Relaxed structures: Ni6InSn

In Ni6InSn, every Ni atom was replaced by Cu, Ag or Au. Each began in the structure of Ni6InSn, and the atoms and the lattice relaxed within its symmetry.

Ni6InSn (P-6m2), relaxed in LDA (VASP):
{"group": "P-6m2", "cell": {"a": 5.197, "c": 4.133}, "sites": [["In", "1a", 0, 0, 0], ["Ni", "3j", 0.5085, 0.0171, 0], ["Ni", "3k", 0.3513, 0.1756, 0.5], ["Sn", "1d", "1/3", "2/3", 0.5]]}

Ni6InSn (P-6m2), relaxed in GAM (VASP):
{"group": "P-6m2", "cell": {"a": 5.33, "c": 4.268}, "sites": [["In", "1a", 0, 0, 0], ["Ni", "3j", 0.5063, 0.0126, 0], ["Ni", "3k", 0.3482, 0.1741, 0.5], ["Sn", "1d", "1/3", "2/3", 0.5]]}

Ni6InSn (P-6m2), relaxed in r2SCAN+SOC (our DFT code):
{"group": "P-6m2", "cell": {"a": 5.263, "c": 4.19}, "sites": [["In", "1a", 0, 0, 0], ["Ni", "3j", 0.5084, 0.0169, 0], ["Ni", "3k", 0.3515, 0.1757, 0.5], ["Sn", "1d", "1/3", "2/3", 0.5]]}

Ni6InSn (P-6m2), relaxed in HSE06 (our DFT code):
{"group": "P-6m2", "cell": {"a": 5.259, "c": 4.189}, "sites": [["In", "1a", 0, 0, 0], ["Ni", "3j", 0.5068, 0.0136, 0], ["Ni", "3k", 0.3493, 0.1747, 0.5], ["Sn", "1d", "1/3", "2/3", 0.5]]}

Cu6InSn (P-6m2), relaxed in LDA (VASP):
{"group": "P-6m2", "cell": {"a": 5.404, "c": 4.209}, "sites": [["Cu", "3j", 0.5109, 0.0219, 0], ["Cu", "3k", 0.3549, 0.1774, 0.5], ["In", "1a", 0, 0, 0], ["Sn", "1d", "1/3", "2/3", 0.5]]}

Cu6InSn (P-6m2), relaxed in r2SCAN+SOC (our DFT code):
{"group": "P-6m2", "cell": {"a": 5.486, "c": 4.277}, "sites": [["Cu", "3j", 0.5109, 0.0218, 0], ["Cu", "3k", 0.3552, 0.1776, 0.5], ["In", "1a", 0, 0, 0], ["Sn", "1d", "1/3", "2/3", 0.5]]}

Ag6InSn (P-6m2), relaxed in LDA (VASP):
{"group": "P-6m2", "cell": {"a": 5.856, "c": 4.67}, "sites": [["Ag", "3j", 0.5033, 0.0067, 0], ["Ag", "3k", 0.3374, 0.1687, 0.5], ["In", "1a", 0, 0, 0], ["Sn", "1d", "1/3", "2/3", 0.5]]}

Ag6InSn (P-6m2), relaxed in GAM (VASP):
{"group": "P-6m2", "cell": {"a": 6.132, "c": 4.954}, "sites": [["Ag", "3j", 0.5017, 0.0035, 0], ["Ag", "3k", 0.3362, 0.1681, 0.5], ["In", "1a", 0, 0, 0], ["Sn", "1d", "1/3", "2/3", 0.5]]}

Ag6InSn (P-6m2), relaxed in r2SCAN+SOC (our DFT code):
{"group": "P-6m2", "cell": {"a": 5.993, "c": 4.776}, "sites": [["Ag", "3j", 0.5036, 0.0073, 0], ["Ag", "3k", 0.3374, 0.1687, 0.5], ["In", "1a", 0, 0, 0], ["Sn", "1d", "1/3", "2/3", 0.5]]}

Au6InSn (P-6m2), unstable to distortion according to a learned potential, relaxed in LDA (VASP):
{"group": "P-6m2", "cell": {"a": 5.778, "c": 4.933}, "sites": [["Au", "3j", 0.5017, 0.0034, 0], ["Au", "3k", 0.334, 0.167, 0.5], ["In", "1a", 0, 0, 0], ["Sn", "1d", "1/3", "2/3", 0.5]]}

Au6InSn (P-6m2), unstable to distortion according to a learned potential, relaxed in GAM (VASP) (doubtful: it relaxed to a cell whose proportions differ from the given one's by over 8%):
{"group": "P-6m2", "cell": {"a": 6.117, "c": 4.93}, "sites": [["Au", "3j", 0.5014, 0.0028, 0], ["Au", "3k", 0.334, 0.167, 0.5], ["In", "1a", 0, 0, 0], ["Sn", "1d", "1/3", "2/3", 0.5]]}

Au6InSn (P-6m2), unstable to distortion according to a learned potential, relaxed in r2SCAN+SOC (our DFT code):
{"group": "P-6m2", "cell": {"a": 5.691, "c": 5.42}, "sites": [["Au", "3j", 0.5006, 0.0012, 0], ["Au", "3k", 0.3338, 0.1669, 0.5], ["In", "1a", 0, 0, 0], ["Sn", "1d", "1/3", "2/3", 0.5]]}

Cu6InSn (P-6m2), held on the lattice of Ni6InSn, relaxed in r2SCAN (our DFT code):
{"group": "P-6m2", "cell": {"a": 5.263, "c": 4.189}, "sites": [["Cu", "3j", 0.5084, 0.0168, 0], ["Cu", "3k", 0.35, 0.175, 0.5], ["In", "1a", 0, 0, 0], ["Sn", "1d", "1/3", "2/3", 0.5]]}

Cu6InSn (P-6m2), held on the lattice of Ni6InSn, relaxed in PBEsol (our DFT code):
{"group": "P-6m2", "cell": {"a": 5.247, "c": 4.176}, "sites": [["Cu", "3j", 0.5083, 0.0165, 0], ["Cu", "3k", 0.3497, 0.1748, 0.5], ["In", "1a", 0, 0, 0], ["Sn", "1d", "1/3", "2/3", 0.5]]}

Cu6InSn (P-6m2), held on the lattice of Ni6InSn, relaxed in LDA (VASP):
{"group": "P-6m2", "cell": {"a": 5.196, "c": 4.133}, "sites": [["Cu", "3j", 0.5084, 0.0169, 0], ["Cu", "3k", 0.3498, 0.1749, 0.5], ["In", "1a", 0, 0, 0], ["Sn", "1d", "1/3", "2/3", 0.5]]}

Cu6InSn (P-6m2), held on the lattice of Ni6InSn, relaxed in GAM (VASP):
{"group": "P-6m2", "cell": {"a": 5.33, "c": 4.268}, "sites": [["Cu", "3j", 0.5062, 0.0123, 0], ["Cu", "3k", 0.3467, 0.1734, 0.5], ["In", "1a", 0, 0, 0], ["Sn", "1d", "1/3", "2/3", 0.5]]}

Cu6InSn (P-6m2), held on the lattice of Ni6InSn, relaxed in r2SCAN+SOC (our DFT code):
{"group": "P-6m2", "cell": {"a": 5.263, "c": 4.19}, "sites": [["Cu", "3j", 0.5083, 0.0167, 0], ["Cu", "3k", 0.35, 0.175, 0.5], ["In", "1a", 0, 0, 0], ["Sn", "1d", "1/3", "2/3", 0.5]]}

Cu6InSn (P-6m2), held on the lattice of Ni6InSn, relaxed in HSE06 (our DFT code):
{"group": "P-6m2", "cell": {"a": 5.259, "c": 4.189}, "sites": [["Cu", "3j", 0.5074, 0.0149, 0], ["Cu", "3k", 0.3479, 0.174, 0.5], ["In", "1a", 0, 0, 0], ["Sn", "1d", "1/3", "2/3", 0.5]]}
